Relaxed structures from a DFT study of P on Zr's site in ZrSiO4 (I41/amd)

They can include metastable forms and reference structures, such as a clean host or a free molecule. Learned potentials proposed many of the starting structures, and made any amorphous part.

A periodic cell (O64PSi16Zr15, charge +1), relaxed in r2SCAN:
96
Lattice="6.6226 -6.6226 5.988 6.6226 6.6226 5.988 -6.6226 -6.6226 5.988" pbc="T T T"
O -1.208 -1.655 2.673
O 1.208 -1.655 2.673
Zr 3.302 1.666 3.737
Si 0 -1.659 3.76
O 3.416 -2.872 4.168
O 3.416 -0.441 4.168
O 0 -2.883 4.821
O 0 -0.439 4.827
Zr 0 -5.009 5.219
Si 3.505 -1.656 5.246
O -2.1 -4.956 5.651
O 2.1 -4.956 5.651
O -4.547 -4.905 5.671
O 4.548 -4.904 5.67
O 2.103 1.643 5.652
O 4.552 1.587 5.669
O 4.89 -1.649 6.244
P 6.623 -1.629 6.206
O 2.314 -1.657 6.344
Si -3.319 -4.948 6.736
Si 3.319 -4.947 6.735
Zr 0 -1.654 6.742
Si 3.323 1.633 6.736
Zr 6.623 4.987 6.78
O 6.623 -5.922 7.142
O 6.624 -3.333 7.109
O 6.623 -0.031 7.118
O 6.622 2.582 7.138
O 0.001 -6.179 7.158
O 0 -3.731 7.151
O -3.331 -6.178 7.806
O 3.33 -6.177 7.806
O -3.316 -3.734 7.818
O 3.316 -3.736 7.818
O 3.317 0.42 7.817
O 3.336 2.863 7.806
Zr -3.317 -8.281 8.228
Zr 3.318 -8.28 8.23
Si 0 -4.952 8.216
Si 6.623 -4.65 8.188
Si 6.623 1.314 8.181
Zr 3.358 -1.658 8.319
O -1.223 -8.275 8.617
O 1.223 -8.274 8.616
O -1.21 -1.652 8.646
O 1.21 -1.652 8.646
O 5.284 -1.666 8.889
O 7.964 -1.666 8.893
O -1.21 -4.97 9.303
O 1.212 -4.969 9.303
O 5.409 -4.795 9.272
O 7.837 -4.794 9.273
O 5.409 1.46 9.265
O 7.836 1.46 9.266
Si 0.001 -8.273 9.628
Zr 3.323 -4.956 9.727
Si 0 -1.645 9.732
Zr 3.318 1.643 9.727
Zr 9.927 1.643 9.726
Si 6.623 -1.664 9.754
O 3.207 -9.495 10.157
O 3.208 -7.062 10.156
O 3.195 -2.891 10.206
O 10.052 -2.892 10.207
O 3.2 -0.423 10.206
O 10.048 -0.422 10.206
O 0.001 -9.405 10.83
O 0.001 -7.13 10.825
O -0.001 -2.854 10.84
O 0 -0.438 10.839
O 6.621 -2.873 10.864
O 6.622 -0.45 10.861
Zr 0.001 -11.605 11.199
Si 3.12 -8.278 11.233
Zr 0 -4.917 11.183
Zr 6.621 -4.934 11.215
Si 3.263 -1.657 11.254
Si 9.983 -1.657 11.253
O 4.519 -4.979 11.641
O 2.071 -5.035 11.657
O 1.733 -8.272 12.232
O 4.31 -8.28 12.332
O 2.052 -1.656 12.344
O 4.496 -1.657 12.305
O 8.75 -1.658 12.305
O 11.194 -1.655 12.345
Si 3.3 -4.989 12.723
Zr 6.622 -1.659 12.671
O 6.623 -6.2 13.144
O 6.624 -3.754 13.15
O 3.306 -6.202 13.805
O 3.286 -3.76 13.795
Si 6.623 -4.978 14.21
Zr 3.265 -8.28 14.308
O 5.412 -4.955 15.297
O 7.834 -4.956 15.296

A periodic cell (O64PSi16Zr15, charge -1), relaxed in r2SCAN:
96
Lattice="6.6226 -6.6226 5.988 6.6226 6.6226 5.988 -6.6226 -6.6226 5.988" pbc="T T T"
O -1.239 -1.597 2.679
O 1.207 -1.603 2.691
Si -0.024 -1.627 3.752
Zr 3.347 1.641 3.75
O 3.258 -2.884 4.144
O 3.313 -0.448 4.157
O -0.051 -2.861 4.804
O -0.056 -0.404 4.814
Zr 0.009 -4.969 5.244
Si 3.259 -1.671 5.242
O -4.518 -4.979 5.654
O -2.083 -4.98 5.668
O 2.116 -4.982 5.667
O 4.567 -4.942 5.68
O 2.085 1.641 5.667
O 4.518 1.66 5.657
O 1.987 -1.637 6.25
O 4.417 -1.74 6.332
P 6.939 -2.099 6.49
Si -3.301 -4.981 6.737
Si 3.332 -4.976 6.743
Zr -0.017 -1.657 6.743
Si 3.31 1.647 6.733
Zr 6.629 4.966 6.749
O 6.63 -6.129 7.138
O -0.006 -3.759 7.14
O 6.805 -3.716 7.063
O 6.667 0.568 7.114
O 0.007 -6.198 7.189
O 6.615 2.986 7.243
O -3.302 -6.201 7.804
O 3.332 -6.202 7.809
O -3.31 -3.765 7.813
O 3.295 -3.772 7.82
O 3.297 0.442 7.816
O 3.32 2.873 7.797
Zr -3.319 -8.289 8.243
Zr 3.309 -8.289 8.223
Si 0.007 -4.958 8.243
Si 6.664 -4.918 8.218
Zr 3.411 -1.671 8.187
Si 6.633 1.692 8.23
O 1.22 -8.342 8.638
O 1.23 -1.679 8.639
O -1.228 -8.354 8.671
O -1.216 -1.68 8.672
O 5.306 -1.68 8.849
O 7.933 -1.706 8.78
O 5.422 -4.877 9.25
O -1.23 -4.932 9.284
O 1.243 -4.922 9.284
O 7.864 -4.942 9.294
O 5.416 1.654 9.32
O 7.845 1.69 9.329
Si 0.006 -8.222 9.708
Zr 3.291 -4.95 9.728
Si 0.028 -1.706 9.721
Si 6.631 -1.648 9.719
Zr 3.339 1.615 9.717
Zr 9.919 1.661 9.73
O 3.325 -9.529 10.133
O 3.231 -7.084 10.186
O 3.271 -2.9 10.184
O 9.982 -2.884 10.182
O 3.267 -0.424 10.185
O 9.984 -0.427 10.179
O 0.043 -6.946 10.628
O 0.015 -2.885 10.831
O 6.651 -2.863 10.835
O 0.017 -0.457 10.781
O 6.66 -0.429 10.822
O 0.102 -9.432 10.872
Zr 0.018 -11.681 11.178
Si 3.281 -8.333 11.214
Zr 6.629 -4.942 11.223
Si 3.304 -1.664 11.223
Si 9.957 -1.656 11.239
Zr 0.008 -5.024 11.296
O 2.117 -4.952 11.644
O 4.545 -4.99 11.646
O 2.007 -8.517 12.272
O 4.45 -8.281 12.323
O 2.099 -1.652 12.323
O 4.53 -1.661 12.295
O 8.731 -1.656 12.3
O 11.17 -1.641 12.312
Si 3.322 -4.989 12.719
Zr 6.627 -1.659 12.708
O 6.623 -3.754 13.139
O 6.603 -6.19 13.162
O 3.297 -6.21 13.792
O 3.327 -3.768 13.792
Si 6.623 -4.964 14.212
Zr 3.288 -8.3 14.276
O 7.837 -4.954 15.293
O 5.415 -4.939 15.303

A periodic cell (O64PSi16Zr15, charge -3), relaxed in r2SCAN:
96
Lattice="6.6226 -6.6226 5.988 6.6226 6.6226 5.988 -6.6226 -6.6226 5.988" pbc="T T T"
O -1.272 -1.629 2.697
O 1.188 -1.629 2.683
Si -0.04 -1.646 3.742
Zr 3.358 1.657 3.748
O 3.284 -2.877 4.136
O 3.3 -0.441 4.141
O -0.059 -2.882 4.79
O -0.059 -0.411 4.788
Zr 0.002 -5.02 5.214
Si 3.251 -1.661 5.23
O -2.098 -4.966 5.659
O 2.119 -5.006 5.657
O -4.533 -4.949 5.667
O 4.564 -4.886 5.687
O 4.541 1.597 5.678
O 2.105 1.675 5.655
O 1.947 -1.648 6.197
O 4.355 -1.681 6.367
Si -3.313 -4.964 6.735
Si 3.333 -4.968 6.738
Zr -0.024 -1.665 6.71
Si 3.32 1.651 6.736
Zr 6.597 4.967 6.731
O 0.003 -6.197 7.137
O 6.615 -6.164 7.15
O -0.003 -3.768 7.127
O 6.746 -3.745 7.116
P 6.867 -1.944 7.057
O 6.694 0.51 7.137
O 6.607 2.947 7.212
O -3.317 -6.194 7.789
O 3.334 -6.196 7.808
O -3.292 -3.765 7.832
O 3.278 -3.772 7.823
O 3.279 0.454 7.819
O 3.32 2.879 7.802
Zr -3.316 -8.284 8.219
Zr 3.267 -8.282 8.223
Si 0.007 -4.975 8.214
Si 6.651 -4.959 8.222
Zr 3.363 -1.655 8.193
Si 6.634 1.679 8.222
O -1.247 -8.296 8.582
O 1.2 -8.292 8.55
O -1.15 -1.678 8.632
O 1.239 -1.674 8.628
O 5.165 -1.618 8.983
O -1.227 -4.958 9.258
O 7.864 -4.957 9.296
O 1.24 -4.937 9.26
O 5.406 -4.927 9.263
O 5.401 1.656 9.297
O 7.85 1.674 9.317
O 8.372 -1.556 9.395
Si 6.73 -1.672 9.519
Si -0.014 -8.298 9.67
Zr 3.284 -4.957 9.731
Si 0.055 -1.689 9.733
Zr 3.303 1.632 9.728
Zr 9.957 1.646 9.731
O 3.2 -9.508 10.194
O 3.17 -7.076 10.223
O 3.195 -2.914 10.195
O 10.223 -2.93 10.228
O 3.175 -0.398 10.207
O 10.291 -0.36 10.242
O 0.031 -9.644 10.528
O 0.024 -6.969 10.546
O 6.63 -2.886 10.739
O 0.021 -2.902 10.809
O 0.025 -0.453 10.791
O 6.599 -0.435 10.753
Zr 0.008 -11.55 11.157
Zr 6.627 -4.925 11.199
Si 3.268 -1.66 11.209
Si 9.979 -1.642 11.192
Si 3.187 -8.307 11.294
Zr 0.008 -5.096 11.25
O 4.531 -4.978 11.638
O 2.101 -4.976 11.652
O 8.736 -1.643 12.24
O 4.476 -8.28 12.283
O 2.083 -1.662 12.332
O 4.51 -1.664 12.252
O 11.144 -1.658 12.361
O 2.057 -8.396 12.526
Zr 6.615 -1.654 12.608
Si 3.316 -4.983 12.719
O 6.611 -6.186 13.106
O 6.628 -3.753 13.111
O 3.322 -6.193 13.8
O 3.314 -3.758 13.78
Si 6.628 -4.977 14.183
Zr 3.413 -8.282 14.305
O 5.396 -5.001 15.232
O 7.858 -5.033 15.234

A periodic cell (O64PSi16Zr15, charge -2, atomic moments summing to 0.6 μB), relaxed in r2SCAN:
96
Lattice="6.6226 -6.6226 5.988 6.6226 6.6226 5.988 -6.6226 -6.6226 5.988" pbc="T T T"
O -1.248 -1.613 2.687
O 1.207 -1.614 2.685
Si -0.023 -1.634 3.742
Zr 3.345 1.646 3.748
O 3.294 -2.878 4.147
O 3.318 -0.446 4.161
O -0.04 -2.865 4.799
O -0.043 -0.408 4.797
Zr 0.006 -4.97 5.239
Si 3.285 -1.669 5.25
O -4.517 -4.975 5.651
O -2.086 -4.962 5.67
O 2.109 -4.98 5.669
O 4.552 -4.942 5.669
O 2.094 1.646 5.668
O 4.529 1.65 5.66
O 1.998 -1.649 6.245
O 4.426 -1.711 6.365
Si -3.309 -4.97 6.736
Si 3.331 -4.971 6.739
P 6.895 -1.927 6.735
Zr -0.013 -1.656 6.729
Si 3.32 1.645 6.735
Zr 6.625 4.98 6.742
O -0.001 -3.749 7.138
O 6.767 -3.698 7.076
O 6.678 0.543 7.105
O 0.009 -6.178 7.173
O 6.625 -6.128 7.155
O 6.617 2.967 7.229
O -3.314 -6.193 7.803
O 3.334 -6.195 7.811
O -3.308 -3.761 7.821
O 3.298 -3.768 7.819
O 3.319 0.438 7.812
O 3.318 2.872 7.802
Zr -3.31 -8.286 8.228
Zr 3.289 -8.285 8.236
Si 0.008 -4.952 8.236
Si 6.657 -4.9 8.213
Zr 3.401 -1.666 8.2
Si 6.636 1.681 8.224
O -1.239 -8.282 8.605
O 1.218 -8.285 8.59
O 1.24 -1.67 8.645
O -1.195 -1.673 8.657
O 5.308 -1.684 8.895
O 8.027 -1.668 8.973
O -1.232 -4.918 9.273
O 1.245 -4.908 9.275
O 5.418 -4.879 9.265
O 7.859 -4.921 9.302
O 5.411 1.648 9.31
O 7.847 1.668 9.325
Si -0.009 -8.293 9.69
Zr 3.299 -4.954 9.731
Si 0.034 -1.69 9.73
Zr 3.318 1.624 9.723
Zr 9.939 1.653 9.728
Si 6.638 -1.647 9.769
O 3.265 -9.515 10.158
O 3.222 -7.073 10.195
O 3.255 -2.9 10.183
O 10.044 -2.896 10.199
O 3.269 -0.426 10.184
O 10.042 -0.418 10.198
O 0.016 -9.68 10.488
O 0.023 -6.96 10.558
O 0.014 -2.895 10.817
O 0.013 -0.46 10.801
O 6.63 -2.873 10.868
O 6.621 -0.419 10.856
Zr 0.014 -11.589 11.161
Si 3.245 -8.312 11.247
Zr 6.627 -4.946 11.228
Si 3.297 -1.664 11.224
Si 9.972 -1.657 11.239
Zr 0.01 -5.056 11.255
O 2.111 -4.954 11.64
O 4.54 -4.99 11.648
O 4.475 -8.282 12.302
O 2.091 -1.652 12.318
O 4.522 -1.665 12.288
O 8.732 -1.656 12.282
O 11.165 -1.648 12.336
O 2.041 -8.422 12.384
Si 3.315 -4.987 12.72
Zr 6.619 -1.654 12.725
O 6.613 -6.199 13.113
O 6.627 -3.765 13.164
O 3.286 -6.207 13.79
O 3.321 -3.765 13.79
Si 6.624 -5.004 14.207
Zr 3.314 -8.291 14.284
O 5.385 -5.071 15.249
O 7.863 -5.08 15.247

A periodic cell (O64PSi16Zr15, atomic moments summing to 0.8 μB), relaxed in r2SCAN:
96
Lattice="6.6226 -6.6226 5.988 6.6226 6.6226 5.988 -6.6226 -6.6226 5.988" pbc="T T T"
O -1.218 -1.672 2.702
O 1.218 -1.672 2.701
Zr 3.305 1.664 3.744
Si 0 -1.668 3.774
O 3.382 -2.872 4.17
O 3.37 -0.432 4.159
O 0 -2.884 4.845
O 0 -0.454 4.852
Zr 0.001 -4.995 5.232
Si 3.432 -1.647 5.234
O -4.525 -4.968 5.667
O -2.09 -4.957 5.663
O 2.09 -4.958 5.664
O 4.526 -4.968 5.668
O 2.095 1.649 5.669
O 4.533 1.65 5.668
P 6.623 -1.556 6.146
O 4.78 -1.607 6.221
O 2.24 -1.656 6.332
Si -3.309 -4.96 6.74
Si 3.31 -4.961 6.741
Si 3.315 1.651 6.743
Zr 0 -1.659 6.756
Zr 6.623 4.96 6.767
O 6.625 0.392 7.047
O 6.624 -3.785 7.088
O 0 -6.194 7.163
O 6.624 -6.211 7.188
O 0 -3.748 7.175
O 6.624 2.833 7.171
O -3.31 -6.187 7.806
O 3.31 -6.188 7.806
O -3.324 -3.745 7.816
O 3.324 -3.746 7.816
O 3.317 0.437 7.819
O 3.318 2.876 7.811
Zr -3.334 -8.279 8.231
Zr 3.334 -8.278 8.23
Si 0 -4.974 8.235
Si 6.623 -4.935 8.219
Si 6.623 1.557 8.202
Zr 3.387 -1.654 8.275
O -1.232 -8.28 8.625
O 1.233 -8.28 8.626
O -1.218 -1.652 8.646
O 1.218 -1.651 8.646
O 5.303 -1.657 8.82
O 7.942 -1.657 8.82
O -1.211 -4.997 9.319
O 1.211 -4.997 9.32
O 5.408 -4.963 9.309
O 7.839 -4.962 9.309
O 5.408 1.598 9.288
O 7.839 1.598 9.288
Si 0 -8.284 9.618
Zr 3.319 -4.959 9.731
Si 6.623 -1.667 9.706
Si 0 -1.641 9.72
Zr 3.31 1.65 9.735
Zr 9.936 1.649 9.736
O 3.254 -7.055 10.148
O 3.241 -9.494 10.159
O 3.242 -2.887 10.183
O 10.004 -2.887 10.183
O 3.242 -0.426 10.184
O 10.005 -0.426 10.184
O 0 -7.122 10.817
O 0 -2.857 10.809
O 6.622 -2.882 10.821
O 6.623 -0.451 10.824
O 0 -0.437 10.817
O 0 -9.378 10.862
Si 3.191 -8.269 11.224
Zr 6.623 -4.96 11.229
Zr 0 -4.898 11.243
Si 3.281 -1.657 11.236
Si 9.965 -1.657 11.237
Zr 0 -11.618 11.287
O 2.09 -4.973 11.655
O 4.528 -4.973 11.656
O 1.842 -8.231 12.209
O 4.383 -8.277 12.322
O 2.075 -1.662 12.329
O 4.511 -1.658 12.293
O 8.734 -1.659 12.293
O 11.171 -1.661 12.329
Si 3.308 -4.972 12.73
Zr 6.623 -1.661 12.657
O 6.622 -6.185 13.172
O 6.622 -3.744 13.154
O 3.307 -6.185 13.807
O 3.304 -3.747 13.798
Si 6.623 -4.957 14.235
Zr 3.236 -8.276 14.264
O 5.412 -4.92 15.318
O 7.834 -4.921 15.318

A periodic cell (O64PSi16Zr15, charge +1), relaxed in r2SCAN:
96
Lattice="6.6226 -6.6226 5.988 6.6226 6.6226 5.988 -6.6226 -6.6226 5.988" pbc="T T T"
O -1.261 -1.649 2.633
O 1.165 -1.648 2.596
Si -0.039 -1.648 3.691
Zr 3.311 1.649 3.729
O 3.283 -2.862 4.133
O 3.284 -0.433 4.133
O -0.041 -2.871 4.757
O -0.041 -0.426 4.758
Zr -0.007 -4.948 5.232
Si 3.327 -1.648 5.229
O -4.541 -4.945 5.635
O -2.1 -4.927 5.643
O 4.534 -4.917 5.641
O 4.533 1.624 5.639
O 2.089 -4.968 5.652
O 2.088 1.673 5.652
O 2.048 -1.649 6.26
O 4.484 -1.649 6.342
Si 3.319 -4.962 6.719
Si -3.326 -4.935 6.714
Zr 0.013 -1.651 6.663
Si 3.319 1.666 6.719
Zr 6.614 4.976 6.711
O 6.616 -5.886 7.103
O -0.019 -3.707 7.104
O 6.618 2.587 7.102
O -0.012 -6.148 7.158
O 6.768 -3.278 7.245
O 6.766 -0.021 7.247
P 7.047 -1.649 7.422
O -3.325 -6.155 7.79
O 3.327 -6.179 7.808
O -3.352 -3.705 7.788
O 3.304 -3.743 7.787
O 3.302 0.447 7.787
O 3.325 2.883 7.809
Zr 3.348 -1.648 8.142
Zr -3.321 -8.269 8.207
Zr 3.248 -8.269 8.245
Si -0.009 -4.911 8.198
Si 6.636 -4.723 8.219
Si 6.637 1.425 8.218
O -1.255 -8.272 8.627
O 1.171 -8.27 8.62
O -1.142 -1.648 8.643
O 1.261 -1.647 8.625
O 5.633 -1.649 8.575
O 7.901 -1.649 8.786
O -1.24 -4.858 9.251
O 1.22 -4.86 9.252
O 5.404 -4.794 9.267
O 7.844 -4.818 9.292
O 5.406 1.497 9.266
O 7.841 1.521 9.293
Si -0.046 -8.27 9.739
Zr 3.298 -4.944 9.709
Si 0.081 -1.648 9.734
Zr 3.3 1.648 9.713
Zr 9.932 1.679 9.721
Si 6.62 -1.649 9.886
O 3.373 -2.859 10.118
O 3.374 -0.435 10.117
O 3.132 -9.485 10.199
O 3.132 -7.054 10.201
O 9.977 -2.86 10.165
O 9.977 -0.434 10.165
O -0.018 -9.594 10.619
O -0.019 -6.946 10.62
O 0.021 -2.857 10.819
O 0.02 -0.439 10.819
O 6.609 -2.879 10.87
O 6.609 -0.417 10.869
Zr -0.003 -11.524 11.122
Zr -0.004 -5.016 11.12
Zr 6.616 -4.971 11.214
Si 3.323 -1.647 11.197
Si 9.952 -1.647 11.249
Si 3.07 -8.27 11.274
O 2.083 -4.971 11.623
O 4.522 -4.989 11.632
O 4.32 -8.269 12.317
O 2.085 -1.647 12.257
O 4.52 -1.648 12.296
O 8.714 -1.648 12.296
O 11.172 -1.647 12.309
O 1.766 -8.269 12.439
Si 3.295 -4.983 12.704
Zr 6.602 -1.646 12.793
O 6.602 -6.21 13.091
O 6.609 -3.771 13.146
O 3.272 -6.214 13.777
O 3.297 -3.763 13.78
Si 6.613 -5.007 14.187
Zr 3.485 -8.272 14.296
O 5.382 -5.06 15.24
O 7.843 -5.058 15.24

A periodic cell (O64PSi16Zr15, atomic moments summing to 0.8 μB), relaxed in r2SCAN:
96
Lattice="6.6226 -6.6226 5.988 6.6226 6.6226 5.988 -6.6226 -6.6226 5.988" pbc="T T T"
O 1.191 -1.641 2.637
O -1.25 -1.642 2.654
Si -0.027 -1.651 3.713
Zr 3.342 1.632 3.743
O 3.279 -2.881 4.14
O 3.296 -0.448 4.148
O -0.038 -2.87 4.787
O -0.039 -0.435 4.788
Zr 0.006 -4.952 5.237
Si 3.3 -1.669 5.233
O -4.523 -4.974 5.651
O -2.084 -4.959 5.659
O 2.103 -4.987 5.667
O 4.549 -4.952 5.659
O 4.537 1.641 5.66
O 2.098 1.652 5.669
O 2.026 -1.658 6.263
O 4.442 -1.689 6.346
Si -3.307 -4.968 6.729
Si 3.33 -4.984 6.733
Zr -0.002 -1.67 6.705
Si 3.324 1.654 6.735
Zr 6.622 4.948 6.718
O 6.631 -6.029 7.122
O -0.006 -3.744 7.134
O 0.003 -6.18 7.165
O 6.746 0.315 7.187
O 6.625 2.812 7.163
O 6.801 -3.501 7.251
P 6.975 -1.828 7.252
O -3.305 -6.188 7.799
O 3.333 -6.202 7.815
O 3.308 -3.77 7.803
O -3.32 -3.744 7.805
O 3.313 0.438 7.803
O 3.325 2.874 7.814
Zr 3.348 -1.668 8.146
Zr -3.31 -8.285 8.221
Zr 3.271 -8.285 8.247
Si 0.006 -4.952 8.229
Si 6.662 -4.87 8.243
Si 6.651 1.579 8.223
O -1.237 -8.306 8.639
O 1.193 -8.305 8.629
O 1.249 -1.67 8.634
O 5.543 -1.7 8.572
O -1.173 -1.672 8.659
O 7.827 -1.678 8.658
O -1.227 -4.917 9.278
O 1.238 -4.915 9.278
O 5.419 -4.88 9.278
O 7.866 -4.928 9.317
O 5.42 1.601 9.294
O 7.852 1.635 9.324
Zr 3.302 -4.96 9.721
Si 0.061 -1.684 9.738
Zr 3.323 1.633 9.723
Zr 9.937 1.664 9.731
Si -0.023 -8.3 9.75
Si 6.594 -1.656 9.813
O 3.373 -2.879 10.13
O 9.928 -0.452 10.15
O 3.378 -0.446 10.13
O 3.211 -9.511 10.189
O 3.189 -7.073 10.208
O 9.933 -2.873 10.154
O 0.011 -6.979 10.628
O 0.01 -9.612 10.659
O 0.021 -2.894 10.817
O 6.638 -2.884 10.828
O 0.021 -0.457 10.803
O 6.63 -0.425 10.816
Zr 0.014 -11.558 11.154
Zr 0.018 -5.076 11.224
Zr 6.631 -4.984 11.224
Si 3.331 -1.663 11.203
Si 9.938 -1.661 11.239
Si 3.162 -8.301 11.267
O 2.112 -4.954 11.637
O 4.542 -4.997 11.646
O 4.415 -8.286 12.313
O 2.104 -1.659 12.273
O 4.541 -1.666 12.29
O 8.713 -1.66 12.3
O 11.16 -1.656 12.297
O 1.945 -8.351 12.438
Si 3.319 -4.987 12.717
Zr 6.618 -1.659 12.778
O 6.613 -6.215 13.116
O 6.624 -3.778 13.145
O 3.294 -6.216 13.786
O 3.322 -3.769 13.791
Si 6.626 -5.007 14.202
Zr 3.436 -8.289 14.265
O 5.396 -5.046 15.258
O 7.856 -5.047 15.256

A periodic cell (O64PSi16Zr15, atomic moments summing to 0.8 μB), relaxed in r2SCAN:
96
Lattice="6.6226 -6.6226 5.988 6.6226 6.6226 5.988 -6.6226 -6.6226 5.988" pbc="T T T"
O -1.23 -1.699 2.684
O 1.21 -1.7 2.684
Zr 3.27 1.685 3.724
Si -0.009 -1.685 3.756
O 3.338 -0.41 4.144
O 3.398 -2.858 4.183
O -0.001 -2.908 4.816
O -0.001 -0.467 4.832
Zr -0.022 -5.008 5.221
Si 3.4 -1.615 5.218
O -2.106 -4.95 5.646
O 2.06 -4.944 5.644
O -4.543 -4.968 5.656
O 4.494 -4.976 5.656
O 4.524 1.649 5.656
O 2.079 1.665 5.659
O 4.762 -1.455 6.218
P 6.427 -1.233 6.245
O 2.238 -1.649 6.336
Si -3.327 -4.952 6.724
Si 3.28 -4.948 6.725
Zr -0.034 -1.656 6.737
Si 3.298 1.662 6.731
Zr 6.595 4.971 6.756
O 6.528 0.275 7.019
O -0.02 -6.186 7.144
O 6.576 -3.838 7.118
O 6.602 2.752 7.128
O 6.604 -6.257 7.205
O -0.014 -3.737 7.152
O -3.329 -6.179 7.79
O 3.277 -6.174 7.792
O -3.342 -3.739 7.801
O 3.315 -3.729 7.799
O 3.295 0.445 7.806
O 3.303 2.884 7.801
Zr -3.335 -8.267 8.225
Zr 3.305 -8.27 8.223
Si -0.021 -4.962 8.203
Si 6.595 -4.979 8.227
Si 6.586 1.517 8.186
Zr 3.327 -1.641 8.291
O -1.238 -8.251 8.618
O 1.214 -8.258 8.632
O -1.252 -1.627 8.63
O 1.184 -1.628 8.642
O 5.28 -1.641 8.781
O 7.904 -1.64 8.817
O 7.813 1.529 9.239
O -1.231 -4.966 9.291
O 1.187 -4.97 9.294
O 5.382 -5.001 9.322
O 7.814 -4.984 9.316
O 5.376 1.556 9.257
Si -0.014 -8.327 9.644
Zr 3.305 -4.967 9.714
Si 6.586 -1.678 9.701
Si -0.042 -1.586 9.708
Zr 9.933 1.647 9.728
Zr 3.266 1.669 9.728
O 3.279 -7.047 10.125
O 3.234 -9.478 10.154
O 3.216 -2.883 10.177
O 9.967 -2.882 10.169
O 3.22 -0.424 10.178
O 9.968 -0.419 10.168
O -0.054 -9.417 10.822
O -0.043 -7.08 10.797
O 6.578 -2.892 10.81
O -0.033 -2.824 10.784
O 6.579 -0.464 10.82
O -0.032 -0.407 10.819
Si 3.215 -8.248 11.226
Zr 6.601 -4.966 11.228
Zr -0.025 -4.828 11.153
Si 3.256 -1.653 11.233
Si 9.933 -1.649 11.219
Zr -0.025 -11.541 11.301
O 4.492 -4.952 11.645
O 2.042 -4.985 11.651
O 4.452 -8.278 12.284
O 1.957 -8.136 12.266
O 2.049 -1.668 12.319
O 4.486 -1.658 12.29
O 8.706 -1.653 12.282
O 11.142 -1.664 12.312
Si 3.274 -4.959 12.719
Zr 6.604 -1.659 12.668
O 6.599 -3.739 13.148
O 6.604 -6.176 13.15
O 3.307 -6.166 13.798
O 3.266 -3.736 13.791
Zr 3.189 -8.261 14.209
Si 6.599 -4.955 14.228
O 5.379 -4.929 15.294
O 7.82 -4.924 15.295

A periodic cell (O64PSi16Zr15, charge -1), relaxed in r2SCAN:
96
Lattice="6.6226 -6.6226 5.988 6.6226 6.6226 5.988 -6.6226 -6.6226 5.988" pbc="T T T"
O -1.219 -1.605 2.703
O 1.231 -1.593 2.688
Si 0.014 -1.63 3.758
Zr 3.321 1.68 3.758
O 3.298 -2.904 4.177
O 3.387 -0.455 4.23
O 0.042 -2.863 4.813
O 0.046 -0.412 4.829
Zr -0.022 -4.969 5.254
Si 3.333 -1.704 5.25
O -2.128 -4.978 5.684
O 2.065 -4.985 5.682
O 4.502 -4.971 5.676
O -4.572 -4.947 5.69
O 2.066 1.635 5.678
O 4.493 1.677 5.672
O 4.569 -1.869 6.364
O 2.152 -1.658 6.354
Si 3.29 1.637 6.749
Zr 6.605 4.981 6.749
Si -3.345 -4.976 6.76
Si 3.283 -4.982 6.752
P 6.208 -2.045 6.777
Zr 0 -1.661 6.752
O 6.546 0.562 7.138
O -0.019 -6.194 7.194
O 6.607 -6.114 7.152
O -0.003 -3.755 7.152
O 6.392 -3.695 7.152
O 6.629 2.987 7.248
O -3.344 -6.2 7.829
O 3.284 -6.199 7.822
O -3.312 -3.77 7.834
O 3.29 -3.763 7.83
O 3.321 0.406 7.814
O 3.285 2.855 7.824
Zr 3.297 -8.286 8.249
Si 6.597 1.701 8.242
Zr -3.307 -8.283 8.25
Si -0.019 -4.957 8.254
Si 6.561 -4.935 8.257
Zr 3.266 -1.678 8.301
O 5.405 -1.76 8.642
O -1.235 -1.671 8.648
O -1.225 -8.332 8.652
O 1.211 -8.348 8.683
O 1.203 -1.672 8.697
O 7.95 -1.686 8.869
O 5.361 -4.97 9.329
O -1.257 -4.914 9.292
O 1.22 -4.92 9.294
O 7.808 -4.883 9.282
O 5.385 1.704 9.342
O 7.815 1.65 9.332
Si -0.047 -1.686 9.748
Si 6.63 -1.661 9.738
Zr 9.9 1.615 9.741
Zr 3.31 1.668 9.746
Si -0.017 -8.263 9.76
Zr 3.258 -4.988 9.754
O 3.344 -9.501 10.15
O 3.3 -7.071 10.159
O 3.298 -2.874 10.182
O 9.97 -2.898 10.199
O 3.311 -0.44 10.172
O 9.97 -0.423 10.198
O -0.047 -6.939 10.625
O -0.11 -9.497 10.834
O -0.03 -2.878 10.843
O 6.552 -2.87 10.841
O -0.034 -0.436 10.797
O 6.53 -0.434 10.811
Zr -0.035 -11.608 11.194
Si 3.344 -8.289 11.249
Zr 6.604 -4.952 11.246
Si 9.93 -1.661 11.238
Zr -0.025 -5.042 11.295
Si 3.295 -1.655 11.253
O 2.092 -4.956 11.659
O 4.522 -4.98 11.677
O 4.631 -8.265 12.243
O 4.506 -1.658 12.327
O 8.692 -1.661 12.296
O 11.131 -1.65 12.341
O 2.073 -1.634 12.31
O 2.208 -8.335 12.356
Si 3.296 -4.969 12.741
Zr 6.607 -1.658 12.744
O 6.632 -6.194 13.168
O 6.61 -3.759 13.155
O 3.312 -6.174 13.821
O 3.284 -3.744 13.805
Zr 3.226 -8.29 14.183
Si 6.612 -4.972 14.227
O 5.391 -4.972 15.295
O 7.828 -4.963 15.306
